Relaxed structures: Ta5MoC6

In Ta5MoC6, every Mo atom was replaced by V, Cr or W. Each began in the structure of Ta5MoC6, and the atoms and the lattice relaxed within its symmetry.

Ta5MoC6 (C2/m), relaxed in PBEsol (VASP):
{"group": "C2/m", "cell": {"a": 5.427, "b": 9.395, "c": 5.414, "beta": 109.45}, "sites": [["C", "4i", 0.2486, 0, 0.2512], ["C", "8j", 0.249, 0.1682, 0.7499], ["Mo", "2b", 0, 0.5, 0], ["Ta", "2c", 0, 0, 0.5], ["Ta", "4g", 0, 0.166, 0], ["Ta", "4h", 0, 0.3361, 0.5]]}

Ta5MoC6 (C2/m), relaxed in r2SCAN (GPAW):
{"group": "C2/m", "cell": {"a": 5.452, "b": 9.447, "c": 5.438, "beta": 109.41}, "sites": [["C", "4i", 0.2471, 0, 0.2521], ["C", "8j", 0.2478, 0.1691, 0.7489], ["Mo", "2b", 0, 0.5, 0], ["Ta", "2c", 0, 0, 0.5], ["Ta", "4g", 0, 0.166, 0], ["Ta", "4h", 0, 0.3371, 0.5]]}

Ta5MoC6 (C2/m), relaxed in optB88-vdW (SIESTA):
{"group": "C2/m", "cell": {"a": 5.475, "b": 9.486, "c": 5.463, "beta": 109.42}, "sites": [["C", "4i", 0.2474, 0, 0.2519], ["C", "8j", 0.248, 0.1689, 0.749], ["Mo", "2b", 0, 0.5, 0], ["Ta", "2c", 0, 0, 0.5], ["Ta", "4g", 0, 0.1661, 0], ["Ta", "4h", 0, 0.3368, 0.5]]}

Ta5VC6 (C2/m), relaxed in PBEsol (VASP):
{"group": "C2/m", "cell": {"a": 5.39, "b": 9.347, "c": 5.387, "beta": 109.47}, "sites": [["C", "4i", 0.2462, 0.5, 0.7524], ["C", "8j", 0.2464, 0.3353, 0.2464], ["Ta", "2c", 0, 0, 0.5], ["Ta", "4g", 0, 0.1661, 0], ["Ta", "4h", 0, 0.3353, 0.5], ["V", "2b", 0, 0.5, 0]]}

Ta5VC6 (C2/m), relaxed in optB88-vdW (SIESTA):
{"group": "C2/m", "cell": {"a": 5.44, "b": 9.432, "c": 5.435, "beta": 109.46}, "sites": [["C", "4i", 0.2471, 0.5, 0.752], ["C", "8j", 0.2472, 0.3348, 0.2472], ["Ta", "2c", 0, 0, 0.5], ["Ta", "4g", 0, 0.1662, 0], ["Ta", "4h", 0, 0.3359, 0.5], ["V", "2b", 0, 0.5, 0]]}

Ta5CrC6 (C2/m), spin-polarized, relaxed in optB88-vdW (SIESTA):
{"group": "C2/m", "cell": {"a": 5.448, "b": 9.434, "c": 5.435, "beta": 109.52}, "sites": [["C", "4i", 0.2457, 0.5, 0.7537], ["C", "8j", 0.2469, 0.3354, 0.2475], ["Cr", "2b", 0, 0.5, 0], ["Ta", "2c", 0, 0, 0.5], ["Ta", "4g", 0, 0.1668, 0], ["Ta", "4h", 0, 0.3372, 0.5]]}

Ta5WC6 (C2/m), relaxed in r2SCAN (GPAW):
{"group": "C2/m", "cell": {"a": 5.447, "b": 9.436, "c": 5.441, "beta": 109.49}, "sites": [["C", "4i", 0.2499, 0.5, 0.7493], ["C", "8j", 0.2496, 0.3329, 0.2488], ["Ta", "2c", 0, 0, 0.5], ["Ta", "4g", 0, 0.166, 0], ["Ta", "4h", 0, 0.335, 0.5], ["W", "2b", 0, 0.5, 0]]}

Ta5WC6 (C2/m), relaxed in optB88-vdW (SIESTA):
{"group": "C2/m", "cell": {"a": 5.473, "b": 9.478, "c": 5.467, "beta": 109.5}, "sites": [["C", "4i", 0.25, 0, 0.2507], ["C", "8j", 0.2498, 0.3329, 0.249], ["Ta", "2c", 0, 0, 0.5], ["Ta", "4g", 0, 0.1661, 0], ["Ta", "4h", 0, 0.3347, 0.5], ["W", "2b", 0, 0.5, 0]]}
